Relaxed structures: BaTiO3

Superlattices of BaTiO3 and BaZrO3 were built with (001) interfaces. Each has n planes of Ti and then n of Zr, and n was varied. Each stands free: its atoms and lattice relaxed, so the two kinds of layer share one in-plane lattice. The two pure crystals are given unstrained, in the same structure.

BaTiO3 (P4mm), relaxed in MS-PBEl (VASP):
{"group": "P4mm", "cell": {"a": 4.013, "c": 4.07}, "sites": [["Ba", "1a", 0, 0, 0.9965], ["O", "1b", 0.5, 0.5, 0.0207], ["O", "2c", 0, 0.5, 0.5108], ["Ti", "1b", 0.5, 0.5, 0.4841]]}

Ba2ZrTiO6 (P4/mmm), 1 + 1 superlattice, unstable to distortion according to a learned potential, relaxed in PBEsol (VASP):
{"group": "P4/mmm", "cell": {"a": 4.096, "c": 8.121}, "sites": [["Ba", "2g", 0, 0, 0.2608], ["O", "2e", 0, 0.5, 0.5], ["O", "2f", 0, 0.5, 0], ["O", "2h", 0.5, 0.5, 0.2617], ["Ti", "1d", 0.5, 0.5, 0.5], ["Zr", "1c", 0.5, 0.5, 0]]}

Ba2ZrTiO6 (P4/mmm), 1 + 1 superlattice, unstable to distortion according to a learned potential, relaxed in MS-PBEl (VASP):
{"group": "P4/mmm", "cell": {"a": 4.141, "c": 8.218}, "sites": [["Ba", "2g", 0, 0, 0.2608], ["O", "2e", 0, 0.5, 0.5], ["O", "2f", 0, 0.5, 0], ["O", "2h", 0.5, 0.5, 0.2616], ["Ti", "1d", 0.5, 0.5, 0.5], ["Zr", "1c", 0.5, 0.5, 0]]}

Ba2ZrTiO6 (P4mm), 2 + 2 superlattice, unstable to distortion according to a learned potential, relaxed in PBEsol (VASP):
{"group": "P4mm", "cell": {"a": 4.095, "c": 16.252}, "sites": [["Ba", "1a", 0, 0, 0.2504], ["Ba", "1a", 0, 0, 0.5116], ["Ba", "1a", 0, 0, 0.7507], ["Ba", "1a", 0, 0, 0.9896], ["O", "1b", 0.5, 0.5, 0.2513], ["O", "1b", 0.5, 0.5, 0.5125], ["O", "1b", 0.5, 0.5, 0.7515], ["O", "1b", 0.5, 0.5, 0.9903], ["O", "2c", 0, 0.5, 0.1225], ["O", "2c", 0, 0.5, 0.3815], ["O", "2c", 0, 0.5, 0.6308], ["O", "2c", 0, 0.5, 0.8717], ["Ti", "1b", 0.5, 0.5, 0.6301], ["Ti", "1b", 0.5, 0.5, 0.8709], ["Zr", "1b", 0.5, 0.5, 0.1208], ["Zr", "1b", 0.5, 0.5, 0.3801]]}

Ba2ZrTiO6 (P4mm), 2 + 2 superlattice, unstable to distortion according to a learned potential, relaxed in r2SCAN (VASP):
{"group": "P4mm", "cell": {"a": 4.12, "c": 16.346}, "sites": [["Ba", "1a", 0, 0, 0.2511], ["Ba", "1a", 0, 0, 0.5119], ["Ba", "1a", 0, 0, 0.7511], ["Ba", "1a", 0, 0, 0.9903], ["O", "1b", 0.5, 0.5, 0.2512], ["O", "1b", 0.5, 0.5, 0.5124], ["O", "1b", 0.5, 0.5, 0.7512], ["O", "1b", 0.5, 0.5, 0.99], ["O", "2c", 0, 0.5, 0.1218], ["O", "2c", 0, 0.5, 0.3806], ["O", "2c", 0, 0.5, 0.6306], ["O", "2c", 0, 0.5, 0.8717], ["Ti", "1b", 0.5, 0.5, 0.6306], ["Ti", "1b", 0.5, 0.5, 0.8715], ["Zr", "1b", 0.5, 0.5, 0.1215], ["Zr", "1b", 0.5, 0.5, 0.3807]]}

Ba2ZrTiO6 (P4mm), 2 + 2 superlattice, unstable to distortion according to a learned potential, relaxed in MS-PBEl (VASP):
{"group": "P4mm", "cell": {"a": 4.14, "c": 16.448}, "sites": [["Ba", "1a", 0, 0, 0.2504], ["Ba", "1a", 0, 0, 0.5115], ["Ba", "1a", 0, 0, 0.7507], ["Ba", "1a", 0, 0, 0.9896], ["O", "1b", 0.5, 0.5, 0.2516], ["O", "1b", 0.5, 0.5, 0.5125], ["O", "1b", 0.5, 0.5, 0.7515], ["O", "1b", 0.5, 0.5, 0.9906], ["O", "2c", 0, 0.5, 0.1228], ["O", "2c", 0, 0.5, 0.3814], ["O", "2c", 0, 0.5, 0.6308], ["O", "2c", 0, 0.5, 0.8718], ["Ti", "1b", 0.5, 0.5, 0.6298], ["Ti", "1b", 0.5, 0.5, 0.8706], ["Zr", "1b", 0.5, 0.5, 0.1209], ["Zr", "1b", 0.5, 0.5, 0.3797]]}

BaZrO3 (Pm-3m), relaxed in PBEsol (VASP):
{"group": "Pm-3m", "cell": {"a": 4.182}, "sites": [["Ba", "1a", 0, 0, 0], ["O", "3c", 0, 0.5, 0.5], ["Zr", "1b", 0.5, 0.5, 0.5]]}

BaZrO3 (Pm-3m), relaxed in MS-PBEl (VASP):
{"group": "Pm-3m", "cell": {"a": 4.226}, "sites": [["Ba", "1a", 0, 0, 0], ["O", "3c", 0, 0.5, 0.5], ["Zr", "1b", 0.5, 0.5, 0.5]]}
